Relaxed structures: BaFI

In BaFI, every Ba atom was replaced by Ca or Sr. Each began in the structure of BaFI, and the atoms and the lattice relaxed within its symmetry.

BaFI (P4/nmm), relaxed in r2SCAN (VASP):
{"group": "P4/nmm", "origin": 2, "cell": {"a": 4.671, "c": 8.039}, "sites": [["Ba", "2c", 0.25, 0.25, 0.8326], ["F", "2a", 0.25, 0.75, 0], ["I", "2c", 0.25, 0.25, 0.3455]]}

BaFI (P4/nmm), relaxed in LDA (GPAW):
{"group": "P4/nmm", "origin": 2, "cell": {"a": 4.568, "c": 7.673}, "sites": [["Ba", "2c", 0.25, 0.25, 0.8284], ["F", "2a", 0.25, 0.75, 0], ["I", "2c", 0.25, 0.25, 0.351]]}

CaFI (P4/nmm), relaxed in r2SCAN (VASP):
{"group": "P4/nmm", "origin": 2, "cell": {"a": 4.014, "c": 9.269}, "sites": [["Ca", "2c", 0.25, 0.25, 0.8639], ["F", "2a", 0.25, 0.75, 0], ["I", "2c", 0.25, 0.25, 0.3141]]}

CaFI (P4/nmm), relaxed in PBEsol (Quantum ESPRESSO):
{"group": "P4/nmm", "origin": 2, "cell": {"a": 3.961, "c": 9.094}, "sites": [["Ca", "2c", 0.25, 0.25, 0.862], ["F", "2a", 0.25, 0.75, 0], ["I", "2c", 0.25, 0.25, 0.3186]]}

CaFI (P4/nmm), relaxed in LDA (GPAW):
{"group": "P4/nmm", "origin": 2, "cell": {"a": 3.907, "c": 8.695}, "sites": [["Ca", "2c", 0.25, 0.25, 0.8581], ["F", "2a", 0.25, 0.75, 0], ["I", "2c", 0.25, 0.25, 0.3271]]}

SrFI (P4/nmm), relaxed in LDA (GPAW):
{"group": "P4/nmm", "origin": 2, "cell": {"a": 4.171, "c": 8.382}, "sites": [["F", "2a", 0.25, 0.75, 0], ["I", "2c", 0.25, 0.25, 0.3396], ["Sr", "2c", 0.25, 0.25, 0.845]]}

SrFI (P4/nmm), held on the lattice of BaFI, relaxed in r2SCAN (VASP) (doubtful: two programs disagree under PBEsol):
{"group": "P4/nmm", "origin": 2, "cell": {"a": 4.671, "c": 8.041}, "sites": [["F", "2a", 0.25, 0.75, 0], ["I", "2c", 0.25, 0.25, 0.3229], ["Sr", "2c", 0.25, 0.25, 0.8596]]}

SrFI (P4/nmm), held on the lattice of BaFI, relaxed in LDA (GPAW):
{"group": "P4/nmm", "origin": 2, "cell": {"a": 4.568, "c": 7.674}, "sites": [["F", "2a", 0.25, 0.75, 0], ["I", "2c", 0.25, 0.25, 0.3311], ["Sr", "2c", 0.25, 0.25, 0.8549]]}
